Relaxed structures: CdTe

Biaxial strain was applied to CdTe in the (001) plane. Positive strain is tensile. The atoms and the rest of the lattice relaxed, so that the only stress is the imposed one.

CdTe (F-43m), relaxed in PBEsol (VASP):
{"group": "F-43m", "cell": {"a": 6.493}, "sites": [["Cd", "4a", 0, 0, 0], ["Te", "4c", 0.25, 0.25, 0.25]]}

CdTe (F-43m), relaxed in SCAN (GPAW):
{"group": "F-43m", "cell": {"a": 6.509}, "sites": [["Cd", "4a", 0, 0, 0], ["Te", "4c", 0.25, 0.25, 0.25]]}

CdTe (F-43m), +0.5% biaxial strain in the (001) plane, relaxed in PBEsol (VASP):
{"group": "I-4m2", "cell": {"a": 4.614, "c": 6.449}, "sites": [["Cd", "2a", 0, 0, 0], ["Te", "2d", 0, 0.5, 0.75]]}

CdTe (F-43m), +0.5% biaxial strain in the (001) plane, relaxed in LDA (Quantum ESPRESSO):
{"group": "I-4m2", "cell": {"a": 4.556, "c": 6.366}, "sites": [["Cd", "2a", 0, 0, 0], ["Te", "2d", 0, 0.5, 0.75]]}

CdTe (F-43m), +0.5% biaxial strain in the (001) plane, relaxed in SCAN (GPAW):
{"group": "I-4m2", "cell": {"a": 4.625, "c": 6.464}, "sites": [["Cd", "2a", 0, 0, 0], ["Te", "2d", 0, 0.5, 0.75]]}

CdTe (F-43m), +1% biaxial strain in the (001) plane, relaxed in PBEsol (VASP):
{"group": "I-4m2", "cell": {"a": 4.637, "c": 6.405}, "sites": [["Cd", "2a", 0, 0, 0], ["Te", "2d", 0, 0.5, 0.75]]}

CdTe (F-43m), +1% biaxial strain in the (001) plane, relaxed in LDA (Quantum ESPRESSO):
{"group": "I-4m2", "cell": {"a": 4.579, "c": 6.322}, "sites": [["Cd", "2a", 0, 0, 0], ["Te", "2d", 0, 0.5, 0.75]]}

CdTe (F-43m), +1% biaxial strain in the (001) plane, relaxed in SCAN (GPAW):
{"group": "I-4m2", "cell": {"a": 4.648, "c": 6.419}, "sites": [["Cd", "2a", 0, 0, 0], ["Te", "2d", 0, 0.5, 0.75]]}

CdTe (F-43m), +1.5% biaxial strain in the (001) plane, relaxed in PBEsol (VASP):
{"group": "I-4m2", "cell": {"a": 4.66, "c": 6.36}, "sites": [["Cd", "2a", 0, 0, 0], ["Te", "2d", 0, 0.5, 0.75]]}

CdTe (F-43m), +1.5% biaxial strain in the (001) plane, relaxed in LDA (Quantum ESPRESSO):
{"group": "I-4m2", "cell": {"a": 4.601, "c": 6.276}, "sites": [["Cd", "2a", 0, 0, 0], ["Te", "2d", 0, 0.5, 0.75]]}

CdTe (F-43m), +1.5% biaxial strain in the (001) plane, relaxed in SCAN (GPAW):
{"group": "I-4m2", "cell": {"a": 4.671, "c": 6.374}, "sites": [["Cd", "2a", 0, 0, 0], ["Te", "2c", 0, 0.5, 0.25]]}

CdTe (F-43m), +1.5% biaxial strain in the (001) plane, other dimensions held, relaxed in PBEsol (VASP):
{"group": "I-4m2", "cell": {"a": 4.66, "c": 6.493}, "sites": [["Cd", "2a", 0, 0, 0], ["Te", "2d", 0, 0.5, 0.75]]}

CdTe (F-43m), +1.5% biaxial strain in the (001) plane, other dimensions held, relaxed in LDA (Quantum ESPRESSO):
{"group": "I-4m2", "cell": {"a": 4.601, "c": 6.411}, "sites": [["Cd", "2a", 0, 0, 0], ["Te", "2d", 0, 0.5, 0.75]]}

CdTe (F-43m), +1.5% biaxial strain in the (001) plane, other dimensions held, relaxed in SCAN (GPAW):
{"group": "I-4m2", "cell": {"a": 4.671, "c": 6.509}, "sites": [["Cd", "2a", 0, 0, 0], ["Te", "2c", 0, 0.5, 0.25]]}
